Computed properties of LaYLuF3Br6 (Cm)

This crystal was modelled from YFBr2 (Immm) by replacing 66.7% of the Y by Lu in an ordered pattern, then replacing 50% of the Lu by La in an ordered pattern.

The DFT code relaxed the cell in r2SCAN+D3(BJ), with the DFT code's soft PAW datasets, plane waves to 500 eV, Gaussian smearing of 0.02 eV. A copy was also relaxed with the hybrid HSE06+D3(BJ) and rVV10.

Computing times, on virtual CPUs of a shared AMD EPYC server
Method | k-points | One run
r2SCAN+D3(BJ) | 5×5×3 | 1.9 min on 1 CPU
rVV10 | 5×5×3 | 75 s on 1 CPU
r2SCAN+D3(BJ)-ATM | 5×5×3 | 66 s on 1 CPU
DD-r2SCANH | 3×3×2 | 94 s on 2 CPUs
HSE06+D3(BJ) | 3×3×2 | 1.9 min on 1 CPU
One run is the wall time to compute the 12-atom cell from scratch, at fixed geometry with those k-points, plus any analysis of its bands, orbitals and charges, which differs between methods. One run of DD-r2SCANH leaves out the run for its permittivity. Semilocal runs correct the energies, forces and stresses of HSE06+D3(BJ) for a coarse k-mesh, and a single run's time leaves them out.

The formation energy's elemental references include the Br2 molecule. HSE06+D3(BJ): In tests on layered crystals, this functional made a layer's own lattice about 1% too small, and put the layers about 3% too close. The HSE06+D3(BJ) k-mesh is coarse, which can put its gap about 0.05 eV off.

The crystal is monoclinic (Cm). Its primitive cell in POSCAR format:
LaYLuF3Br6
1.0
-1.6603 0 -5.836
0.8301 -6.3607 2.918
-9.4868 0 -0.0626
F Br La Y Lu
3 6 1 1 1
Direct
0.6556 0 0.177
0.9973 0 0.5033
0.3465 0 0.8197
0.3313 0.304 0.1769
0.655 0.2969 0.5026
0.9654 0.3015 0.8204
0.0273 0.696 0.1769
0.3581 0.7031 0.5026
0.664 0.6985 0.8204
0.0003 0 0.9979
0.3302 0 0.3431
0.669 0 0.6593

Property | r2SCAN+D3(BJ) | HSE06+D3(BJ) | rVV10
Band gap (eV) | 4.17 | 4.74 | 3.39
Formation energy (eV/atom) | −3.031 | −2.969 | −2.850
Volume per atom (Å³) | 29.29 | 28.25 | 29.04
Bulk modulus (GPa) | n/a | 26 | 25

In r2SCAN+D3(BJ) the gap is indirect; the valence edge is mainly Br p; the conduction edge is mainly La d and Y d. The hybrid DD-r2SCANH in a DFT program disagrees on the band gap, giving 6.42 eV.

At 0 K, r2SCAN+D3(BJ) finds no imaginary vibration at the zone centre.